Relaxed structures: Gd3SbO3

The amount of Ba in Gd3SbO3 was varied, by putting it in place of one Gd atom (site 2 of 3) in cells of 28 and 14 atoms. In each cell the atoms and the lattice relaxed.

Ba substituting for Gd (site 2 of 3) in Gd3SbO3 (C2/m), 8.33% Ba, spin-polarized, not the ground state, relaxed in PBEsol:
28
Lattice="-6.6432 -1.9091 -0.0717 -0.0007 -7.6347 -0.0061 1.0985 1.9166 10.6938" pbc="T T T"
O -4.408 -7.376 0.335
O -4.399 -4.072 0.338
Gd -2.153 -7.615 0.959
Gd -2.182 -3.844 1.005
O -0.012 0.027 1.695
Gd -5.641 -7.619 2.215
Gd -5.686 -3.827 2.171
O -0.248 -3.833 2.221
Sb -3.273 -5.753 3.44
Sb -3.289 -1.889 3.372
O 0.262 -1.843 4.346
O 0.253 -5.783 4.4
Gd -0.836 -3.81 4.65
Gd -0.926 -0.005 4.865
Gd -4.686 -3.806 5.831
Gd -4.796 -7.639 5.975
O -5.848 -5.665 6.17
O -5.855 -1.967 6.252
Sb -2.264 -5.684 7.183
Sb -2.264 -1.933 7.167
O -5.536 -7.632 8.241
Gd 0.066 -3.77 8.362
Gd 0.035 -0.031 8.433
O -5.346 -3.807 8.603
Gd -3.314 -3.812 9.604
Ba -3.562 0.014 9.78
O -0.913 -3.796 10.443
O -0.815 -0.011 10.567

Ba substituting for Gd (site 2 of 3) in Gd3SbO3 (C2/m), 8.33% Ba, spin-polarized, not the ground state, relaxed in r2SCAN:
28
Lattice="-6.6964 -1.9251 -0.0813 -0.0021 -7.6937 -0.0095 1.1202 1.9362 10.8367" pbc="T T T"
O -4.442 -7.432 0.346
O -4.423 -4.104 0.342
Gd -2.163 -7.673 0.959
Gd -2.177 -3.875 0.99
O 0.008 0.028 1.68
Gd -5.675 -7.683 2.243
Gd -5.719 -3.856 2.184
O -0.233 -3.865 2.229
Sb -3.296 -1.911 3.386
Sb -3.28 -5.797 3.455
O 0.264 -1.85 4.387
O 0.259 -5.831 4.464
Gd -0.833 -3.837 4.71
Gd -0.934 -0.005 4.954
Gd -4.698 -3.833 5.839
Gd -4.838 -7.696 6.057
O -5.883 -5.69 6.237
O -5.888 -1.999 6.33
Sb -2.291 -5.718 7.294
Sb -2.289 -1.944 7.279
O -5.583 -7.687 8.329
Gd 0.068 -3.788 8.464
Gd 0.037 -0.03 8.543
O -5.419 -3.834 8.815
Gd -3.348 -3.84 9.746
Ba -3.609 0.021 9.923
O -0.903 -3.83 10.566
O -0.81 0.003 10.692

Ba substituting for Gd (site 2 of 3) in Gd3SbO3 (C2/m), 16.7% Ba, spin-polarized, not the ground state, relaxed in PBEsol:
14
Lattice="0 -3.7737 0 -6.7451 1.8869 -0.1543 -1.2453 1.8869 -10.9729" pbc="T T T"
O -5.549 1.887 -10.495
Gd -3.357 1.887 -9.995
O -1.349 -1.887 -8.797
Gd -6.898 1.887 -8.734
Sb -4.496 0 -7.453
O -0.885 0 -6.476
Gd -2.039 -1.887 -6.189
Gd -6.075 1.887 -4.931
O -7.208 0 -4.716
Sb -3.521 0 -3.761
O -6.803 1.887 -2.626
Gd -1.228 -1.887 -2.447
Ba -4.765 -1.887 -1.077
O -1.76 -1.887 -0.192

Ba substituting for Gd (site 2 of 3) in Gd3SbO3 (C2/m), 16.7% Ba, spin-polarized, not the ground state, relaxed in r2SCAN:
14
Lattice="0 -3.7951 0 -6.7693 1.8975 -0.2307 -1.3687 1.8975 -11.2115" pbc="T T T"
O -5.623 1.898 -10.748
Gd -3.418 1.898 -10.281
O -1.289 -1.898 -9.274
Gd -6.976 1.898 -8.974
Sb -4.527 0 -7.677
O -0.992 0 -6.608
Gd -2.158 -1.898 -6.206
Gd -6.165 1.898 -5.085
O -7.301 0 -4.886
Sb -3.647 0 -3.783
O -6.907 1.898 -2.789
Gd -1.312 -1.898 -2.514
Ba -4.965 -1.898 -1.024
O -1.685 -1.898 -0.247
